Relaxed structures: Mn2NiAl3

In Mn2NiAl3, every Al atom was replaced by Mg, Zn, Ga or In. Each began in the structure of Mn2NiAl3, and the atoms and the lattice relaxed within its symmetry.

Mn2NiAl3 (P4/mmm), spin-polarized, relaxed in PBEsol (VASP):
{"group": "P4/mmm", "cell": {"a": 2.761, "c": 9.715}, "sites": [["Al", "1d", 0.5, 0.5, 0.5], ["Al", "2h", 0.5, 0.5, 0.1573], ["Mn", "2g", 0, 0, 0.3284], ["Ni", "1a", 0, 0, 0]]}

Mn2NiAl3 (P4/mmm), spin-polarized, relaxed in SOGGA (VASP):
{"group": "P4/mmm", "cell": {"a": 2.758, "c": 9.695}, "sites": [["Al", "1d", 0.5, 0.5, 0.5], ["Al", "2h", 0.5, 0.5, 0.1572], ["Mn", "2g", 0, 0, 0.3284], ["Ni", "1a", 0, 0, 0]]}

Mn2NiMg3 (P4/mmm), spin-polarized, relaxed in PBEsol (VASP):
{"group": "P4/mmm", "cell": {"a": 2.935, "c": 10.672}, "sites": [["Mg", "1d", 0.5, 0.5, 0.5], ["Mg", "2h", 0.5, 0.5, 0.1476], ["Mn", "2g", 0, 0, 0.3249], ["Ni", "1a", 0, 0, 0]]}

Mn2NiZn3 (P4/mmm), spin-polarized, relaxed in PBEsol (VASP):
{"group": "P4/mmm", "cell": {"a": 2.7, "c": 10.173}, "sites": [["Mn", "2g", 0, 0, 0.3271], ["Ni", "1a", 0, 0, 0], ["Zn", "1d", 0.5, 0.5, 0.5], ["Zn", "2h", 0.5, 0.5, 0.1546]]}

Mn2NiIn3 (P4/mmm), spin-polarized, relaxed in SOGGA (VASP):
{"group": "P4/mmm", "cell": {"a": 2.99, "c": 10.64}, "sites": [["In", "1d", 0.5, 0.5, 0.5], ["In", "2h", 0.5, 0.5, 0.1533], ["Mn", "2g", 0, 0, 0.3247], ["Ni", "1a", 0, 0, 0]]}

Mn2NiMg3 (P4/mmm), held on the lattice of Mn2NiAl3, spin-polarized, relaxed in PBEsol (VASP):
{"group": "P4/mmm", "cell": {"a": 2.761, "c": 9.715}, "sites": [["Mg", "1d", 0.5, 0.5, 0.5], ["Mg", "2h", 0.5, 0.5, 0.1543], ["Mn", "2g", 0, 0, 0.3281], ["Ni", "1a", 0, 0, 0]]}
